Relaxed structures: Al2O3

One point defect at a time was put into Al2O3: O vacancy (site 2 of 2); Al vacancy; Li interstitial. The perfect cell has 40 atoms. Its lattice was held, and the atoms relaxed.

A neutral O vacancy (site 2 of 2) in Al2O3 (Pbcn), 40-atom cell, relaxed in PBE:
{"group": "C2", "cell": {"a": 9.976, "b": 9.695, "c": 7.091, "beta": 90.0}, "sites": [["Al", "4c", 0.11, 0.9986, 0.6095], ["Al", "4c", 0.1101, 0.2514, 0.8868], ["Al", "4c", 0.1102, 0.7479, 0.891], ["Al", "4c", 0.1104, 0.4991, 0.6109], ["Al", "4c", 0.1273, 0.0055, 0.0986], ["Al", "4c", 0.1399, 0.7514, 0.3894], ["Al", "4c", 0.1405, 0.2505, 0.3906], ["Al", "4c", 0.1411, 0.4998, 0.1069], ["O", "2a", 0, 0.5997, 0], ["O", "2b", 0, 0.35, 0.5], ["O", "2b", 0, 0.8508, 0.5], ["O", "4c", 0.0711, 0.0725, 0.3414], ["O", "4c", 0.0732, 0.3185, 0.153], ["O", "4c", 0.0738, 0.8205, 0.1527], ["O", "4c", 0.0743, 0.571, 0.3452], ["O", "4c", 0.1757, 0.429, 0.8475], ["O", "4c", 0.1762, 0.9275, 0.8442], ["O", "4c", 0.1763, 0.6786, 0.655], ["O", "4c", 0.1765, 0.1783, 0.6514], ["O", "4c", 0.2468, 0.1492, 0.9981], ["O", "4c", 0.2496, 0.9, 0.4989]]}

A neutral Al vacancy in Al2O3 (Pbcn), 40-atom cell, spin-polarized, relaxed in PBE:
39
Lattice="0 4.8476 4.9878 0 -4.8476 4.9878 7.0909 0 0" pbc="T T T"
O 4.801 0.485 0.551
O 0.064 0.258 1.215
O 2.438 0.479 2.187
Al 4.233 1.205 2.225
Al 6.306 -1.21 2.34
Al 0.783 1.21 2.641
Al 2.708 -1.252 2.672
O 4.65 -0.511 3.011
O 5.997 1.902 2.984
O 3.572 -2.577 3.72
O 7.087 -0.239 3.726
O 3.574 2.172 3.773
O 0.962 -2.851 4.314
O 2.452 4.127 4.442
O 1.084 1.89 4.468
O 2.449 -0.526 4.555
Al 6.359 -3.614 4.799
Al 6.291 1.197 4.815
Al 4.296 -1.235 4.856
Al 4.32 3.671 4.857
Al 0.788 -1.213 5.13
Al 2.766 1.227 5.145
Al 0.761 3.638 5.131
O 5.999 -1.892 5.492
O 4.63 0.523 5.514
O 5.997 2.947 5.49
O 0.004 0.244 6.226
O 3.524 2.676 6.244
O 3.674 -2.073 6.349
O 1.116 -1.92 6.932
O 1.063 2.936 6.928
O 2.465 0.53 7.012
Al 6.306 -1.211 7.316
Al 4.291 1.202 7.346
Al 2.73 -1.22 7.635
Al 0.795 1.194 7.621
O 4.665 -0.501 8.033
O 5.931 1.906 7.976
O 0.028 -0.249 8.702

A neutral Li interstitial in Al2O3 (Pbcn), 40-atom cell, relaxed in PBE:
41
Lattice="0 4.8476 4.9878 0 -4.8476 4.9878 7.0909 0 0" pbc="T T T"
O 7.03 0.246 1.292
O 2.45 0.503 1.966
O 1.075 -1.898 2.086
Al 4.342 1.204 2.327
Al 6.261 -1.221 2.442
Al 0.775 1.16 2.622
Al 2.765 -1.219 2.66
O 4.626 -0.523 3.006
O 6.013 1.928 3.004
Li 1.232 3.366 3.497
O 3.536 -2.658 3.718
O 3.551 2.208 3.699
O 7.085 -0.216 3.769
O 1.082 -2.982 4.481
O 2.454 -0.517 4.473
O 1.074 1.946 4.543
O 2.452 4.321 4.462
Al 6.3 -3.651 4.837
Al 4.342 -1.216 4.795
Al 6.318 1.218 4.857
Al 4.313 3.623 4.855
Al 2.771 -3.647 5.108
Al 0.79 -1.214 5.131
Al 2.775 1.234 5.114
Al 0.707 3.673 5.413
O 4.636 -4.341 5.476
O 6.01 -1.896 5.473
O 4.637 0.532 5.476
O 5.986 2.935 5.582
O 3.611 -2.218 6.172
O 3.521 2.676 6.225
O 0.001 0.236 6.263
O 1.134 -1.948 6.884
O 2.473 0.532 6.94
Al 6.255 -1.191 7.27
Al 4.336 1.278 7.302
Al 3.032 -1.158 7.468
Al 0.793 1.181 7.659
O 4.668 -0.478 7.954
O 5.996 1.879 8.029
O 7.077 -0.307 8.769
